Relaxed structures from a DFT study of N on O's site in HfZrO4 (Cmmm)

They can include metastable forms and reference structures, such as a clean host or a free molecule. Learned potentials proposed many of the starting structures, and made any amorphous part.

A periodic cell (Hf12NO47Zr12, charge +3), relaxed in r2SCAN:
72
Lattice="6.855 -6.8707 0 -6.855 -6.8707 0 0 0 -9.7154" pbc="T T T"
O 1.315 -10.937 -9.652
O -1.328 -10.356 -9.653
O -2.129 -6.882 -9.702
O 2.031 -6.813 -9.713
O 4.713 -6.837 -9.699
Hf -3.303 -3.472 -9.695
O 1.339 -3.452 -9.711
Hf 3.414 -3.441 -9.702
O -4.951 -6.376 -9.454
N 0.978 -12.208 -9.021
O 3.306 -8.988 -8.136
O -3.45 -8.95 -8.102
O 0.023 -8.17 -8.098
Zr 3.35 -6.858 -8.082
O -0.041 -5.532 -8.073
O -3.285 -4.74 -8.052
O 3.383 -4.746 -8.078
Zr 0.036 -3.429 -8.079
O 0.01 -1.225 -8.134
Zr -0.045 -10.132 -8.031
Zr -3.326 -6.846 -7.997
O -1.337 -10.384 -6.523
O 1.33 -10.351 -6.496
Hf 3.43 -10.283 -6.467
O -4.791 -6.847 -6.471
O 4.809 -6.846 -6.531
O -1.343 -3.357 -6.484
O 1.321 -3.423 -6.452
Hf 3.389 -3.427 -6.462
O -2.069 -6.866 -6.418
O 2.074 -6.853 -6.446
Hf 0.022 -6.834 -6.424
Hf 0.013 -0.2 -6.353
O -0.016 -12.477 -4.899
Zr 0.036 -10.362 -4.864
O -3.438 -8.959 -4.863
O 3.403 -8.962 -4.855
O -0.004 -8.242 -4.881
Zr 3.476 -6.846 -4.858
Zr -3.481 -6.841 -4.841
O -0.029 -5.595 -4.804
O -3.429 -4.732 -4.838
O 3.426 -4.74 -4.847
Zr -0.07 -3.532 -4.836
O 0.003 -1.387 -4.836
O -1.369 -10.299 -3.265
O 2.067 -6.881 -3.26
O 1.325 -3.458 -3.26
O 1.3 -10.343 -3.207
Hf 3.401 -10.261 -3.221
Hf 0.02 -6.991 -3.229
O -2.09 -6.912 -3.212
O 4.754 -6.934 -3.217
Hf 6.84 -6.871 -3.248
O -4.779 -6.84 -3.208
O -1.367 -3.405 -3.209
Hf 3.377 -3.399 -3.245
O -0.138 -12.456 -1.709
Zr -0.143 -10.37 -1.674
Zr -3.355 -6.83 -1.675
O -0.037 -5.586 -1.65
O 0.073 -1.351 -1.661
O -3.476 -8.946 -1.575
Zr 3.348 -6.853 -1.632
O -3.372 -4.752 -1.625
O 3.435 -4.737 -1.629
Zr 0.033 -3.495 -1.645
O 3.315 -8.991 -1.543
O 0.019 -8.255 -1.544
Hf 6.678 -6.985 -0.135
Hf -0.025 -6.807 -0.013
O -1.313 -3.384 -0.005

A periodic cell (Hf12NO47Zr12, charge +3, atomic moments summing to 1.5 μB), relaxed in r2SCAN:
72
Lattice="6.855 -6.8707 0 -6.855 -6.8707 0 0 0 -9.7154" pbc="T T T"
O 1.36 -10.347 -9.685
O 4.752 -6.965 -9.714
O -4.829 -6.835 -9.687
O -2.096 -6.82 -9.707
O 2.048 -6.833 -9.714
Hf 3.261 -3.457 -9.703
Hf -3.378 -3.447 -9.709
O -1.329 -3.385 -9.698
O -1.278 -10.811 -9.517
N -0.776 -11.817 -8.892
O -3.359 -8.995 -8.131
O 3.279 -9.008 -8.067
O -0.002 -8.085 -8.094
Zr -3.438 -6.864 -8.09
Zr 3.378 -6.88 -8.088
O -0.01 -5.481 -8.077
O 3.375 -4.767 -8.087
O -3.403 -4.748 -8.072
Zr 0.003 -3.403 -8.065
O 0.006 -1.212 -8.097
Zr 0.371 -9.974 -7.945
O -1.228 -10.318 -6.607
Hf -3.36 -10.302 -6.489
O 2.058 -6.854 -6.453
O 4.793 -6.863 -6.51
O -4.828 -6.836 -6.486
O -2.094 -6.849 -6.476
O 1.394 -3.38 -6.478
Hf -0.028 -6.777 -6.427
Hf -3.322 -3.448 -6.431
O -1.275 -3.37 -6.445
O 1.421 -10.345 -6.338
Hf -0.02 -0.208 -6.308
O -0.043 -12.455 -4.891
Zr -0.115 -10.336 -4.859
O -3.344 -8.994 -4.856
O 3.485 -8.971 -4.853
O -0.045 -8.218 -4.89
Zr 3.423 -6.864 -4.85
O 3.512 -4.736 -4.854
Zr -3.432 -6.868 -4.845
O -0.001 -5.561 -4.796
O -3.365 -4.765 -4.843
Zr 0.117 -3.506 -4.824
O 0.01 -1.373 -4.776
O 1.374 -10.318 -3.31
Hf -3.361 -3.424 -3.253
O -1.308 -3.44 -3.26
Hf -0.018 -13.682 -3.222
Hf -3.382 -10.299 -3.209
O -1.283 -10.325 -3.156
Hf -0.024 -6.969 -3.23
O -4.786 -6.878 -3.236
O -2.094 -6.895 -3.218
O 2.059 -6.9 -3.247
O 4.765 -6.86 -3.22
O 1.393 -3.438 -3.195
Zr 0.225 -10.315 -1.709
O -0.012 -5.559 -1.657
Zr -0.043 -3.488 -1.652
O -0.01 -1.353 -1.675
O 0.031 -12.424 -1.621
O -3.351 -8.998 -1.552
O 3.385 -9.001 -1.614
Zr -3.442 -6.865 -1.612
Zr 3.387 -6.88 -1.623
O 3.449 -4.76 -1.587
O -3.427 -4.749 -1.619
O -0.022 -8.239 -1.541
Hf -0.029 -0.158 -0.134
Hf -0.029 -6.764 -0.016
O 1.305 -3.4 -0.008

A periodic cell (Hf12NO47Zr12, atomic moments summing to 0.7 μB), relaxed in r2SCAN:
72
Lattice="6.855 -6.8707 0 -6.855 -6.8707 0 0 0 -9.7154" pbc="T T T"
O -4.78 -6.873 -9.708
O 4.781 -6.875 -9.707
N -0.001 -12.408 -8.097
Zr 0.001 -10.258 -8.098
O -3.432 -8.981 -8.098
O 3.432 -8.981 -8.098
O 0 -8.158 -8.097
Zr -3.42 -6.87 -8.097
Zr 3.42 -6.87 -8.096
O 0.001 -5.554 -8.098
O -3.429 -4.759 -8.098
O 3.43 -4.759 -8.097
Zr 0.001 -3.459 -8.097
O 0.001 -1.366 -8.098
O -1.35 -10.285 -6.478
O 1.352 -10.287 -6.478
O -4.78 -6.874 -6.487
O -2.083 -6.869 -6.475
Hf 0 -6.869 -6.471
O 2.084 -6.869 -6.475
O 4.781 -6.875 -6.487
Hf -3.425 -3.434 -6.479
O -1.345 -3.449 -6.475
O 1.347 -3.45 -6.475
Hf 3.427 -3.434 -6.478
Hf 0 -0.059 -6.466
O 0.001 -12.438 -4.859
Zr 0.001 -10.334 -4.862
O -3.439 -8.983 -4.859
O 3.439 -8.982 -4.859
O 0.002 -8.207 -4.864
Zr -3.429 -6.869 -4.855
Zr 3.43 -6.871 -4.856
O -3.436 -4.76 -4.861
O 3.438 -4.76 -4.862
Zr 0.001 -3.458 -4.854
O 0 -5.565 -4.848
O 0 -1.357 -4.825
O -1.345 -10.31 -3.24
O 1.347 -10.31 -3.24
O -4.771 -6.868 -3.24
O -2.085 -6.878 -3.24
Hf 0.001 -6.903 -3.239
O 2.086 -6.878 -3.24
O 4.772 -6.869 -3.24
O -1.35 -3.465 -3.24
O 1.351 -3.465 -3.24
Hf -3.427 -3.436 -3.239
Hf 3.428 -3.436 -3.239
Hf 0.001 -0.005 -3.239
O 0.001 -1.357 -1.657
O 0 -12.437 -1.622
Zr 0 -10.333 -1.617
O -3.437 -8.982 -1.621
O 3.439 -8.982 -1.621
O 0 -8.207 -1.616
Zr -3.428 -6.871 -1.622
Zr 3.431 -6.87 -1.622
O 0.001 -5.565 -1.631
O -3.435 -4.76 -1.619
O 3.438 -4.76 -1.619
Zr 0 -3.455 -1.625
O -1.351 -10.286 -0.002
O 1.352 -10.286 -0.003
O -2.082 -6.869 -0.005
Hf 0.001 -6.868 -0.007
O 2.084 -6.869 -0.005
Hf -3.426 -3.435 -0.001
O -1.346 -3.45 -0.005
O 1.347 -3.45 -0.005
Hf 3.427 -3.435 -0.001
Hf 0.001 -0.057 -0.011

A periodic cell (Hf12NO47Zr12, charge +2, atomic moments summing to 0.7 μB), relaxed in r2SCAN:
72
Lattice="6.855 -6.8707 0 -6.855 -6.8707 0 0 0 -9.7154" pbc="T T T"
O -1.403 -10.261 -9.707
O 4.84 -6.836 -9.692
Hf -3.347 -3.499 -9.701
O 1.305 -3.392 -9.704
Hf 3.366 -3.446 -9.712
O 1.212 -10.797 -9.53
N 0.561 -11.843 -8.887
O -3.359 -9.011 -8.063
O 3.361 -9.006 -8.13
O 0.056 -8.098 -8.116
Zr -3.389 -6.897 -8.105
Zr 3.45 -6.88 -8.1
O 0.008 -5.483 -8.081
O -3.405 -4.784 -8.076
O 3.411 -4.76 -8.087
Zr -0.027 -3.399 -8.078
O 0.003 -1.203 -8.098
Zr -0.279 -10.058 -7.974
O 1.258 -10.311 -6.538
Hf 3.357 -10.311 -6.482
O -4.783 -6.859 -6.505
O -2.05 -6.881 -6.47
O 2.107 -6.856 -6.479
Hf 0.035 -6.814 -6.456
O 4.832 -6.837 -6.492
O -1.393 -3.39 -6.479
O 1.278 -3.394 -6.462
O -1.414 -10.352 -6.366
Hf 3.336 -3.461 -6.447
Hf 0.029 -0.18 -6.314
O 0.035 -12.453 -4.883
O -3.479 -8.988 -4.857
O 3.368 -8.996 -4.859
O 0.041 -8.215 -4.887
Zr -3.408 -6.877 -4.861
O -3.477 -4.752 -4.851
Zr 0.067 -10.334 -4.842
Zr 3.439 -6.88 -4.85
O 0.007 -5.568 -4.82
O 3.373 -4.776 -4.844
Zr -0.094 -3.515 -4.837
O 0.005 -1.377 -4.808
O -1.374 -10.314 -3.266
O -2.046 -6.916 -3.258
O 1.304 -3.448 -3.252
Hf 0.029 -13.71 -3.218
O 1.295 -10.314 -3.177
Hf 3.379 -10.305 -3.215
Hf 0.038 -6.955 -3.231
O -4.75 -6.871 -3.234
O 2.106 -6.895 -3.223
O 4.793 -6.902 -3.241
O -1.392 -3.424 -3.214
Hf 3.366 -3.44 -3.248
O -0.03 -12.415 -1.675
Zr -0.174 -10.317 -1.664
O 0.009 -5.549 -1.661
O 0.03 -1.335 -1.665
O -3.416 -9.008 -1.63
O 0.046 -8.225 -1.556
Zr -3.375 -6.901 -1.632
Zr 3.464 -6.878 -1.611
O -3.432 -4.778 -1.615
O 3.418 -4.764 -1.617
Zr 0.007 -3.462 -1.645
O 3.333 -9.014 -1.547
Hf 0.072 -0.081 -0.101
O -4.715 -7.005 -0.019
O -2.038 -6.848 0
Hf 0.041 -6.776 -0.014
O 2.112 -6.82 0
O -1.358 -3.427 -0.005

A periodic cell (Hf12NO47Zr12, charge +5), relaxed in r2SCAN:
72
Lattice="6.855 -6.8707 0 -6.855 -6.8707 0 0 0 -9.7154" pbc="T T T"
O -2.106 -6.875 -9.702
O 4.662 -6.915 -9.702
O 2.022 -6.794 -9.712
Hf -3.205 -3.418 -9.701
Hf 3.398 -3.447 -9.702
O -1.296 -10.422 -9.647
O -4.902 -6.314 -9.588
O 1.413 -11.081 -9.354
N 1.083 -12.299 -9.294
O -3.363 -8.957 -8.101
O 3.266 -8.991 -8.141
O -0.036 -8.099 -8.076
Zr 3.319 -6.851 -8.065
O -0.052 -5.508 -8.076
O -3.24 -4.753 -8.076
O 3.392 -4.744 -8.071
Zr 0.062 -3.443 -8.065
O 0.078 -1.209 -8.133
Zr -0.243 -10.012 -7.965
Zr -3.194 -6.857 -7.95
O 1.275 -10.419 -6.617
O -4.785 -6.816 -6.558
Hf 3.407 -10.283 -6.482
O 4.827 -6.867 -6.537
O -1.361 -3.316 -6.493
O -1.384 -10.331 -6.413
O -2.051 -6.864 -6.356
Hf 0.055 -6.786 -6.397
O 2.086 -6.837 -6.434
O 1.297 -3.394 -6.438
Hf 3.353 -3.429 -6.436
Hf 0.012 -0.238 -6.319
O 0.034 -12.485 -4.904
Zr 0.127 -10.363 -4.889
O 3.351 -8.975 -4.852
O -3.514 -8.946 -4.855
O 0.061 -8.247 -4.902
Zr 3.509 -6.848 -4.85
O -3.514 -4.725 -4.852
Zr -3.56 -6.839 -4.841
O -0.014 -5.572 -4.788
O 3.401 -4.747 -4.847
Zr -0.119 -3.512 -4.827
O 0.033 -1.372 -4.763
O -1.389 -10.311 -3.348
Hf 0.036 -6.997 -3.26
O -2.067 -6.901 -3.303
O 2.072 -6.878 -3.272
O 1.308 -3.47 -3.26
Hf 3.338 -3.402 -3.26
Hf 0.008 -13.689 -3.225
Hf 3.383 -10.274 -3.211
O 4.775 -6.883 -3.199
O -1.396 -3.437 -3.2
O 1.257 -10.388 -3.143
O -4.76 -6.812 -3.141
Zr -0.283 -10.334 -1.752
Zr -3.225 -6.841 -1.719
Zr 3.312 -6.844 -1.651
O -0.07 -5.601 -1.662
Zr 0.047 -3.535 -1.665
O 0.036 -1.392 -1.716
O -0.109 -12.477 -1.559
O 3.303 -8.986 -1.554
O -3.41 -8.948 -1.581
O -3.382 -4.744 -1.577
O 3.459 -4.731 -1.627
O -0.019 -8.265 -1.549
Hf -0.309 -0.31 -0.158
Hf -0.012 -6.792 -0.019
O 1.351 -3.447 -0.005
O -1.263 -3.236 -0.002

A periodic cell (Hf12NO47Zr12, charge +4, atomic moments summing to 0.8 μB), relaxed in r2SCAN:
72
Lattice="6.855 -6.8707 0 -6.855 -6.8707 0 0 0 -9.7154" pbc="T T T"
O -1.316 -10.378 -9.66
O -2.123 -6.88 -9.705
O 4.694 -6.872 -9.701
O 2.025 -6.807 -9.71
Hf -3.252 -3.444 -9.702
Hf 3.407 -3.441 -9.705
O 1.359 -10.981 -9.535
O -4.953 -6.341 -9.528
N 1.079 -12.228 -9.074
O 3.296 -8.987 -8.139
O -3.423 -8.95 -8.106
O -0.012 -8.125 -8.087
Zr 3.336 -6.852 -8.075
O -0.044 -5.519 -8.076
O -3.275 -4.749 -8.068
O 3.392 -4.745 -8.076
Zr 0.048 -3.44 -8.073
O 0.038 -1.226 -8.131
Zr -0.148 -10.054 -8.006
Zr -3.271 -6.853 -7.977
O 1.302 -10.392 -6.559
O -1.359 -10.349 -6.472
Hf 3.418 -10.283 -6.48
O 4.815 -6.86 -6.53
O -4.795 -6.839 -6.509
Hf 3.37 -3.426 -6.454
O -1.351 -3.345 -6.489
O -2.066 -6.864 -6.393
Hf 0.035 -6.802 -6.413
O 2.078 -6.844 -6.44
O 1.31 -3.408 -6.442
Hf 0.004 -0.231 -6.332
O 0 -12.481 -4.906
Zr 0.082 -10.359 -4.874
O -3.468 -8.955 -4.858
O 3.38 -8.967 -4.858
O 0.025 -8.245 -4.898
Zr 3.49 -6.846 -4.855
Zr -3.522 -6.842 -4.842
O -0.022 -5.592 -4.787
O -3.461 -4.73 -4.848
O 3.414 -4.738 -4.847
Zr -0.093 -3.528 -4.834
O 0.012 -1.383 -4.785
O -1.372 -10.315 -3.295
O -2.079 -6.911 -3.259
O 2.069 -6.883 -3.268
O 1.318 -3.462 -3.262
Hf -0.012 -13.7 -3.231
O 1.292 -10.372 -3.187
Hf 3.404 -10.265 -3.22
Hf 0.027 -7.012 -3.237
O 4.76 -6.902 -3.207
O -4.779 -6.823 -3.184
O -1.372 -3.42 -3.206
Hf 3.362 -3.398 -3.245
Zr -0.19 -10.366 -1.715
Zr -3.298 -6.829 -1.705
O -0.05 -5.598 -1.663
Zr 0.046 -3.524 -1.654
O 0.042 -1.374 -1.681
O -0.12 -12.468 -1.62
O 3.314 -8.986 -1.551
O -3.459 -8.942 -1.577
Zr 3.328 -6.847 -1.64
O -3.361 -4.746 -1.611
O 3.436 -4.736 -1.627
O 0.012 -8.268 -1.537
Hf 6.619 -7.084 -0.145
Hf -0.023 -6.796 -0.02
O 1.346 -3.452 -0.001
O -1.285 -3.335 -0.004

A periodic cell (Hf12NO47Zr12, charge +5), relaxed in r2SCAN:
72
Lattice="6.855 -6.8707 0 -6.855 -6.8707 0 0 0 -9.7154" pbc="T T T"
O -2.011 -6.951 -9.709
O 4.742 -6.984 -9.698
O -1.402 -3.427 -9.685
O -1.46 -9.997 -9.535
O -0.084 -12.4 -8.114
Zr 0.142 -10.371 -8.089
O -3.741 -9.165 -8.108
O 3.331 -9.11 -8.093
Zr -2.058 -8.16 -8.112
O 0.02 -8.127 -8.108
Zr 3.338 -6.972 -8.093
O 0.025 -5.513 -8.09
O 3.436 -4.888 -8.101
Zr -0.009 -3.393 -8.098
O 0.125 -1.278 -8.127
N -4.424 -6.03 -7.993
O -3.693 -4.993 -7.988
O -4.671 -6.496 -6.821
O -1.455 -10.001 -6.657
O -1.959 -6.989 -6.476
O 4.776 -6.999 -6.518
Hf 6.735 -6.885 -6.477
Hf 3.295 -3.616 -6.458
O -1.397 -3.392 -6.5
O 1.33 -10.345 -6.437
O 2.154 -6.868 -6.423
Hf 0.145 -6.686 -6.399
O 1.272 -3.56 -6.44
Hf 3.418 -10.197 -6.332
O -0.026 -12.382 -4.918
Zr -0.094 -10.221 -4.858
O -3.544 -8.974 -4.949
O 0.088 -8.152 -4.89
Zr -3.327 -6.896 -4.903
O -3.419 -4.789 -4.872
O 0.134 -1.258 -4.883
O 3.393 -8.997 -4.771
Zr 3.545 -6.867 -4.815
O -0.012 -5.497 -4.8
O 3.505 -4.776 -4.804
Zr -0.063 -3.381 -4.827
O -2.029 -6.953 -3.326
Hf 0.124 -6.888 -3.262
O 2.157 -6.864 -3.253
O 1.252 -10.311 -3.232
O -1.405 -10.179 -3.238
O 4.874 -6.922 -3.223
Hf -6.729 -6.774 -3.232
O -4.653 -6.835 -3.248
Hf -3.509 -3.543 -3.219
O -1.42 -3.4 -3.229
O 1.3 -3.407 -3.233
Hf 3.355 -3.363 -3.245
Zr -3.194 -6.928 -1.727
Zr 3.483 -6.884 -1.679
O -0.059 -5.505 -1.706
O 3.495 -4.783 -1.684
O -0.008 -12.372 -1.552
Zr -0.09 -10.211 -1.617
O 3.394 -9.025 -1.639
O 0.035 -8.127 -1.601
O -3.472 -4.849 -1.553
Zr -0.062 -3.368 -1.643
O 0.128 -1.255 -1.582
O -3.524 -8.969 -1.546
Hf 3.411 -10.247 -0.098
O 2.125 -6.856 -0.052
Hf 0.122 -6.655 -0.081
O 1.321 -10.337 -0.033
Hf 6.657 -6.862 -0.004
O 1.273 -3.588 -0.043
Hf 3.297 -3.627 -0.028

A periodic cell (Hf12NO47Zr12, charge +3, atomic moments summing to 1.5 μB), relaxed in r2SCAN:
72
Lattice="6.855 -6.8707 0 -6.855 -6.8707 0 0 0 -9.7154" pbc="T T T"
O -1.337 -10.369 -9.685
N -5.352 -6.075 -8.93
O 0.498 -12.464 -8.293
Zr 0.011 -10.114 -8.107
O 3.397 -8.955 -8.097
O -3.448 -8.933 -8.129
O -0.037 -8.14 -8.09
Zr 3.322 -6.848 -8.08
O -0.041 -5.559 -8.107
O -3.349 -4.747 -8.1
O 3.383 -4.747 -8.103
Zr 0.003 -3.478 -8.104
O 0.009 -1.317 -8.136
Zr -3.241 -6.852 -7.974
O 4.825 -6.843 -6.553
O -1.338 -10.374 -6.538
O 1.343 -10.332 -6.512
Hf 3.431 -10.274 -6.474
O -4.766 -6.916 -6.496
O -1.337 -3.403 -6.481
O 1.334 -3.424 -6.481
Hf 3.415 -3.427 -6.482
O -2.059 -6.855 -6.408
O 2.091 -6.859 -6.441
Hf 0.048 -6.831 -6.439
Hf 0.011 -0.208 -6.385
O 0.031 -12.485 -4.921
Zr -0.01 -10.353 -4.883
O -3.421 -8.97 -4.864
O 3.446 -8.967 -4.852
O 0.007 -8.24 -4.905
Zr -3.528 -6.855 -4.864
Zr 3.532 -6.851 -4.873
O -3.446 -4.757 -4.872
O 3.439 -4.749 -4.872
O 0.013 -5.584 -4.834
Zr -0.015 -3.511 -4.848
O 0.014 -1.357 -4.803
Hf -3.434 -10.296 -3.254
Hf 0.061 -6.985 -3.276
O -2.039 -6.887 -3.325
O 2.095 -6.887 -3.301
O 1.347 -3.477 -3.251
Hf 0.022 -13.678 -3.24
O -1.34 -10.367 -3.242
O 1.324 -10.367 -3.243
Hf 3.418 -10.302 -3.247
O -4.745 -6.843 -3.184
O 4.794 -6.832 -3.21
O -1.36 -3.489 -3.243
Zr -3.204 -6.854 -1.777
Zr 3.328 -6.849 -1.668
O -0.051 -5.617 -1.661
Zr 0.009 -3.544 -1.656
O 0.013 -1.399 -1.729
Zr -0.003 -10.366 -1.614
O 3.418 -8.967 -1.639
O -3.458 -8.932 -1.6
O -0.051 -8.232 -1.615
O -3.445 -4.783 -1.586
O 3.409 -4.748 -1.627
O 0.014 -12.525 -1.52
Hf -0.307 -0.31 -0.155
O 1.348 -10.255 -0.005
Hf 3.435 -10.263 -0.009
O -2.15 -6.873 -0.001
Hf -0.02 -6.859 -0.033
O 2.024 -6.863 -0.016
O 4.67 -6.866 -0.005
O 1.334 -3.45 -0.02
Hf 3.42 -3.436 -0.006
O -1.331 -3.342 -0.026

A periodic cell (Hf12NO47Zr12, charge +2, atomic moments summing to 0.7 μB), relaxed in r2SCAN:
72
Lattice="6.855 -6.8707 0 -6.855 -6.8707 0 0 0 -9.7154" pbc="T T T"
O -1.326 -10.354 -9.69
Hf -0.032 -6.851 -9.7
O 2.02 -6.872 -9.71
O 1.363 -3.458 -9.711
Hf -0.234 -13.485 -9.593
Zr 0.027 -10.209 -8.082
O -3.452 -8.971 -8.134
O 3.415 -9.007 -8.1
O -0.027 -8.128 -8.082
Zr 3.359 -6.902 -8.083
O -0.042 -5.502 -8.109
O -3.468 -4.815 -8.128
O 3.44 -4.784 -8.099
Zr 0.005 -3.366 -8.108
O -0.01 -1.239 -8.15
O 0.041 -12.347 -8.006
Zr -3.256 -6.9 -7.957
O -1.344 -10.259 -6.49
O 1.356 -10.272 -6.469
O -4.752 -6.899 -6.512
O 4.787 -6.9 -6.513
Hf 0.064 -6.772 -6.467
Hf -3.425 -3.455 -6.477
Hf 3.43 -3.455 -6.487
O -1.339 -3.396 -6.49
O 1.337 -3.397 -6.478
Hf 0.013 -0.039 -6.47
O -2.044 -6.868 -6.44
O 2.096 -6.864 -6.443
O -0.003 -12.385 -4.886
Zr -0.006 -10.234 -4.872
O -3.432 -9 -4.865
O 3.441 -9.007 -4.859
O 0.008 -8.15 -4.889
Zr 3.516 -6.904 -4.858
O -3.395 -4.777 -4.864
O 3.46 -4.786 -4.883
Zr -3.489 -6.896 -4.843
O -0.018 -5.506 -4.836
Zr -0.011 -3.388 -4.849
O 0.004 -1.272 -4.815
Hf 0.007 -13.572 -3.3
O -1.33 -10.311 -3.258
O -2.079 -6.908 -3.298
Hf 0.019 -6.885 -3.276
O 2.079 -6.885 -3.29
O -4.784 -6.825 -3.288
Hf 3.447 -3.475 -3.257
O 1.345 -10.305 -3.244
O 4.803 -6.921 -3.185
Hf -3.427 -3.463 -3.237
O 1.356 -3.428 -3.245
O -1.324 -3.349 -3.182
Zr -3.332 -6.929 -1.71
O -0.081 -12.372 -1.616
Zr 0.004 -10.251 -1.624
O -3.316 -9.032 -1.641
O 3.38 -9.007 -1.627
O -0.047 -8.158 -1.617
Zr 3.331 -6.904 -1.64
O -0.012 -5.55 -1.635
O -3.446 -4.811 -1.603
O 3.404 -4.796 -1.631
Zr 0.054 -3.548 -1.615
O 0.493 -1.194 -1.435
N -5.322 -7.417 -0.792
O 1.345 -10.294 -0.005
O -2.166 -6.868 -0.003
O 4.678 -6.934 -0.024
Hf -3.418 -3.45 -0.011
Hf 3.45 -3.472 -0.013
O -1.326 -3.378 -0.041

A periodic cell (Hf12NO47Zr12, charge +3, atomic moments summing to 1.5 μB), relaxed in r2SCAN:
72
Lattice="6.855 -6.8707 0 -6.855 -6.8707 0 0 0 -9.7154" pbc="T T T"
O -1.329 -10.398 -9.7
O 1.337 -10.294 -9.71
Hf -0.019 -6.879 -9.695
O 2.026 -6.876 -9.712
Hf -0.304 -13.428 -9.569
O 0.02 -1.213 -8.209
Zr 0.013 -10.195 -8.071
O -3.444 -8.957 -8.143
O 3.409 -8.992 -8.102
O -0.047 -8.123 -8.069
Zr 3.329 -6.891 -8.058
O -0.046 -5.506 -8.113
O -3.456 -4.809 -8.127
O 3.419 -4.773 -8.088
Zr 0.003 -3.375 -8.115
O 0.012 -12.34 -7.997
Zr -3.205 -6.888 -7.955
O 1.351 -10.264 -6.476
O -1.358 -10.247 -6.486
O -4.742 -6.896 -6.542
O 4.797 -6.91 -6.518
Hf 0.062 -6.756 -6.452
Hf -3.431 -3.442 -6.474
O -1.337 -3.372 -6.489
O 1.327 -3.372 -6.484
Hf 3.42 -3.437 -6.48
Hf 0.024 -0.064 -6.487
O -2.039 -6.853 -6.405
O 2.095 -6.853 -6.426
O 0.013 -12.382 -4.926
Zr -0.013 -10.228 -4.881
O -3.445 -8.983 -4.854
O 3.44 -8.992 -4.855
O 0.015 -8.155 -4.894
Zr -3.526 -6.884 -4.859
Zr 3.534 -6.89 -4.858
O -3.415 -4.769 -4.864
O 3.449 -4.773 -4.876
O 0.007 -5.499 -4.824
Zr -0.009 -3.387 -4.846
O 0.034 -1.255 -4.805
Hf 0.012 -13.532 -3.344
O -2.055 -6.887 -3.319
Hf 0.05 -6.909 -3.289
O 2.094 -6.881 -3.286
Hf 3.433 -3.464 -3.254
O -1.334 -10.337 -3.248
O 1.336 -10.318 -3.246
Hf 3.418 -10.314 -3.246
O 4.825 -6.898 -3.176
O -4.766 -6.82 -3.231
O -1.335 -3.363 -3.19
O 1.344 -3.412 -3.217
Zr -3.239 -6.887 -1.755
O 0.006 -12.423 -1.592
Zr 0.005 -10.262 -1.624
O -3.347 -8.992 -1.628
O 3.384 -8.994 -1.624
O -0.04 -8.18 -1.621
Zr 3.326 -6.891 -1.647
O -0.034 -5.6 -1.638
O -3.444 -4.806 -1.599
O 3.401 -4.785 -1.632
Zr 0.013 -3.625 -1.621
O 0.5 -1.277 -1.442
N -5.353 -7.667 -0.8
Hf 3.423 -10.305 -0.004
O -2.149 -6.866 -0.013
O 4.673 -6.873 -0.005
O 1.351 -3.483 -0.01
Hf 3.438 -3.476 -0.005
O -1.335 -3.372 -0.042

A periodic cell (Hf12NO47Zr12, charge +4, atomic moments summing to 0.8 μB), relaxed in r2SCAN:
72
Lattice="6.855 -6.8707 0 -6.855 -6.8707 0 0 0 -9.7154" pbc="T T T"
O -1.402 -3.443 -9.699
O -1.45 -10.088 -9.622
O -0.047 -12.386 -8.144
Zr 0.045 -10.331 -8.096
O -3.698 -9.179 -8.105
O 3.387 -9.104 -8.093
O -0.169 -8.093 -8.113
Zr -2.254 -7.872 -8.103
Zr 3.397 -6.986 -8.081
O 0.016 -5.515 -8.092
O 3.433 -4.892 -8.105
Zr -0.029 -3.389 -8.095
O 0.109 -1.269 -8.135
O -3.689 -4.949 -7.985
N -4.029 -6.241 -7.908
O -4.669 -6.518 -6.717
O -1.451 -10.102 -6.574
Hf -0.028 -13.701 -6.5
O 1.291 -10.258 -6.455
O 4.819 -6.934 -6.513
Hf 3.321 -3.625 -6.454
O 1.278 -3.536 -6.456
O -1.403 -3.407 -6.492
Hf 3.379 -10.262 -6.37
O -1.945 -6.933 -6.366
O 2.163 -6.908 -6.444
Hf 0.152 -6.703 -6.401
O -0.011 -12.374 -4.887
Zr -0.095 -10.223 -4.862
O -3.538 -8.998 -4.941
O 0.081 -8.145 -4.888
Zr -3.434 -6.908 -4.919
O 0.14 -1.247 -4.901
O 3.402 -9.013 -4.801
Zr 3.563 -6.901 -4.832
O 0.038 -5.49 -4.805
O -3.441 -4.792 -4.85
O 3.465 -4.801 -4.794
Zr -0.067 -3.368 -4.843
O -2.03 -6.93 -3.354
Hf 0.108 -6.885 -3.265
O 2.152 -6.904 -3.276
O 1.268 -10.288 -3.233
O -1.41 -10.195 -3.228
O -4.688 -6.858 -3.243
O 4.852 -6.939 -3.208
Hf -6.763 -6.787 -3.235
Hf -3.508 -3.519 -3.223
O -1.409 -3.396 -3.228
O 1.296 -3.384 -3.24
Hf 3.353 -3.383 -3.246
Zr -3.2 -6.931 -1.785
Zr 3.427 -6.916 -1.679
O 0 -5.497 -1.705
O 3.439 -4.806 -1.687
O 0.018 -12.376 -1.568
Zr -0.074 -10.219 -1.616
O 3.394 -9.044 -1.604
O 0.04 -8.127 -1.607
O -3.498 -4.859 -1.574
Zr -0.051 -3.365 -1.636
O 0.123 -1.256 -1.58
O -3.519 -8.972 -1.549
Hf 3.391 -10.311 -0.063
O -1.999 -6.876 -0.09
Hf 0.128 -6.676 -0.085
O 1.304 -10.279 -0.007
O 4.737 -6.951 -0.011
O 2.123 -6.895 -0.014
Hf 6.649 -6.851 -0.012
O 1.282 -3.553 -0.026
Hf 3.327 -3.626 -0.033
